Relaxed structures: In2GaAlO6

Hydrostatic pressure was applied to In2GaAlO6. The atoms and the lattice relaxed at each pressure.

In2GaAlO6 (P-6m2), at 2 GPa, relaxed in LDA:
{"group": "P-6m2", "cell": {"a": 3.249, "c": 11.82}, "sites": [["Al", "1f", "2/3", "1/3", 0.5], ["Ga", "1c", "1/3", "2/3", 0], ["In", "2g", 0, 0, 0.2538], ["O", "1a", 0, 0, 0], ["O", "1b", 0, 0, 0.5], ["O", "2h", "1/3", "2/3", 0.1644], ["O", "2i", "2/3", "1/3", 0.3434]]}

In2GaAlO6 (P-6m2), at 4 GPa, relaxed in LDA:
{"group": "P-6m2", "cell": {"a": 3.24, "c": 11.783}, "sites": [["Al", "1f", "2/3", "1/3", 0.5], ["Ga", "1c", "1/3", "2/3", 0], ["In", "2g", 0, 0, 0.2538], ["O", "1a", 0, 0, 0], ["O", "1b", 0, 0, 0.5], ["O", "2h", "1/3", "2/3", 0.1643], ["O", "2i", "2/3", "1/3", 0.3435]]}

In2GaAlO6 (P-6m2), at 8 GPa, relaxed in LDA:
{"group": "P-6m2", "cell": {"a": 3.221, "c": 11.715}, "sites": [["Al", "1f", "2/3", "1/3", 0.5], ["Ga", "1c", "1/3", "2/3", 0], ["In", "2g", 0, 0, 0.2538], ["O", "1a", 0, 0, 0], ["O", "1b", 0, 0, 0.5], ["O", "2h", "1/3", "2/3", 0.1642], ["O", "2i", "2/3", "1/3", 0.3436]]}
